Relaxed structures: K4AgAuSbAs

Biaxial strain was applied to K4AgAuSbAs in the (001) plane. Positive strain is tensile. Indices refer to the conventional cell of the ordered crystal (Cm). The atoms and the rest of the lattice relaxed, so that the only stress is the imposed one.

K4AgAuSbAs (Cm), -0.75% biaxial strain in the (001) plane, relaxed in PBEsol (VASP):
{"group": "Cm", "cell": {"a": 7.82, "b": 10.113, "c": 6.206, "beta": 90.5}, "sites": [["Ag", "2a", 0.0085, 0, 0.4891], ["As", "2a", 0.2677, 0, 0.2505], ["Au", "2a", 0.0105, 0, 0.0103], ["K", "4b", 0.145, 0.3229, 0.2465], ["K", "4b", 0.3417, 0.1675, 0.7537], ["Sb", "2a", 0.2399, 0.5, 0.7498]]}

K4AgAuSbAs (Cm), +0.75% biaxial strain in the (001) plane, relaxed in PBEsol (VASP):
{"group": "Cm", "cell": {"a": 7.938, "b": 10.266, "c": 6.123, "beta": 90.53}, "sites": [["Ag", "2a", 0.0093, 0, 0.4915], ["As", "2a", 0.2658, 0, 0.2502], ["Au", "2a", 0.0114, 0, 0.0077], ["K", "4b", 0.1441, 0.3229, 0.2468], ["K", "4b", 0.3425, 0.1674, 0.7535], ["Sb", "2a", 0.2402, 0.5, 0.75]]}

K4AgAuSbAs (Cm), +1.5% biaxial strain in the (001) plane, relaxed in PBEsol (VASP):
{"group": "Cm", "cell": {"a": 7.998, "b": 10.342, "c": 6.086, "beta": 90.56}, "sites": [["Ag", "2a", 0.4904, 0.5, 0.5075], ["As", "2a", 0.2351, 0.5, 0.7499], ["Au", "2a", 0.4882, 0.5, 0.9934], ["K", "4b", 0.1574, 0.3328, 0.2465], ["K", "4b", 0.3561, 0.1771, 0.7531], ["Sb", "2a", 0.2594, 0, 0.25]]}

K4AgAuSbAs (Cm), +1.5% biaxial strain in the (001) plane, other dimensions held, relaxed in PBEsol (VASP):
{"group": "Cm", "cell": {"a": 7.998, "b": 10.342, "c": 6.163, "beta": 90.52}, "sites": [["Ag", "2a", 0.4909, 0.5, 0.5092], ["As", "2a", 0.2364, 0.5, 0.7501], ["Au", "2a", 0.4887, 0.5, 0.9918], ["K", "4b", 0.1581, 0.333, 0.2464], ["K", "4b", 0.3552, 0.1768, 0.7532], ["Sb", "2a", 0.2574, 0, 0.2498]]}
